Relaxed structures: Au2Cu2SnBi

In Au2Cu2SnBi, every Bi atom was replaced by In or Sb. Each began in the structure of Au2Cu2SnBi, and the atoms and the lattice relaxed within its symmetry.

Au2Cu2SnBi (I4mm), relaxed in MS1 (VASP):
{"group": "I4mm", "cell": {"a": 4.188, "c": 12.738}, "sites": [["Au", "2a", 0, 0, 0.121], ["Au", "2a", 0, 0, 0.8748], ["Bi", "2a", 0, 0, 0.3428], ["Cu", "4b", 0, 0.5, 0.0024], ["Sn", "2a", 0, 0, 0.6565]]}

Au2Cu2SnBi (I4mm), relaxed in HSE06 (our DFT code):
{"group": "I4mm", "cell": {"a": 4.209, "c": 13.07}, "sites": [["Au", "2a", 0, 0, 0.1226], ["Au", "2a", 0, 0, 0.8736], ["Bi", "2a", 0, 0, 0.3421], ["Cu", "4b", 0, 0.5, 0.0017], ["Sn", "2a", 0, 0, 0.6584]]}

Au2Cu2SnIn (I4mm), relaxed in r2SCAN+rVV10 (our DFT code):
{"group": "I4mm", "cell": {"a": 4.012, "c": 13.106}, "sites": [["Au", "2a", 0, 0, 0.1309], ["Au", "2a", 0, 0, 0.8688], ["Cu", "4b", 0, 0.5, 0.4997], ["In", "2a", 0, 0, 0.3415], ["Sn", "2a", 0, 0, 0.6596]]}

Au2Cu2SnSb (I4mm), relaxed in r2SCAN+rVV10 (our DFT code):
{"group": "I4mm", "cell": {"a": 4.178, "c": 12.466}, "sites": [["Au", "2a", 0, 0, 0.1291], ["Au", "2a", 0, 0, 0.8688], ["Cu", "4b", 0, 0.5, 0.4999], ["Sb", "2a", 0, 0, 0.3513], ["Sn", "2a", 0, 0, 0.651]]}

Au2Cu2SnSb (I4mm), relaxed in MS1 (VASP):
{"group": "I4mm", "cell": {"a": 4.152, "c": 12.447}, "sites": [["Au", "2a", 0, 0, 0.1284], ["Au", "2a", 0, 0, 0.8701], ["Cu", "4b", 0, 0.5, 0], ["Sb", "2a", 0, 0, 0.3487], ["Sn", "2a", 0, 0, 0.6529]]}

Au2Cu2SnSb (I4mm), relaxed in HSE06 (our DFT code):
{"group": "I4mm", "cell": {"a": 4.197, "c": 12.623}, "sites": [["Au", "2a", 0, 0, 0.1295], ["Au", "2a", 0, 0, 0.8693], ["Cu", "4b", 0, 0.5, 0.4997], ["Sb", "2a", 0, 0, 0.3484], ["Sn", "2a", 0, 0, 0.6533]]}
